Computed properties of Ca6Ir6AlGa2 (Immm)

This crystal was derived from Ca2Ir2Ga (Immm) by replacing 33.3% of the Ga by Al in an ordered pattern.

How was it computed?
We optimised the atoms and lattice with plane-wave r2SCAN in VASP, keeping the symmetry. We then ran the hybrid HSE06 (VASP) on the result. For comparison we relaxed it with PBEsol (Quantum ESPRESSO) and the machine-learned potential PET-OMat-S.

Computing times, on virtual CPUs of a shared Intel Xeon server
Method | k-points | One run
r2SCAN (VASP) | 6×6×6 | not given
r2SCAN (GPAW) | 6×6×6 | 26 min on 8 CPUs
PBEsol (Quantum ESPRESSO) | 6×6×6 | not given
MS1 (VASP) | 6×6×6 | not given
HSE06 (VASP) | 6×6×6 | not given
PET-OMat-S | n/a | under 1 s on 1 CPU
One run is the wall time to compute the 15-atom cell from scratch, at fixed geometry with those k-points, plus any analysis of its bands, orbitals and charges, which differs between methods. HSE06 (VASP) takes its exact exchange from every second k-point along each axis.

HSE06 tends to make a metal's bands too wide and its moments too large, so a GGA is often nearer to measurement. The density of states is a broadened average over interpolated bands, and can be 20% or more from the value at the Fermi level itself.

Where are the atoms?
Orthorhombic, Immm (No. 71), with a = 5.695 Å, b = 8.984 Å, c = 12.002 Å
Ca 8l (0, 0.296, 0.3327), 4g (0, 0.295, 0)
Al 2c (0, 0, 1/2)
Ga 4i (0, 0, 0.1671)
Ir 8m (0.272, 0, 0.3348), 4e (0.274, 0, 0)

What does the calculation predict?
Method | Formation energy (eV/atom) | Volume per atom (Å³) | Bulk modulus (GPa) | Density of states within 0.4 eV of E_F (states/eV per atom)
r2SCAN | −0.665 | 20.47 | n/a | 0.45
HSE06 | n/a | n/a | n/a | 0.29
PBEsol | −0.537 | 19.96 | n/a | 0.48
PET-OMat-S | −0.595 | 20.82 | 90 | n/a

It has no band gap in r2SCAN, and the states at the Fermi level are mainly Ir d. It has none in HSE06 either.

What is known of its stability?
At 0 K, PET-OMat-S finds no imaginary vibration in a supercell of 30 atoms.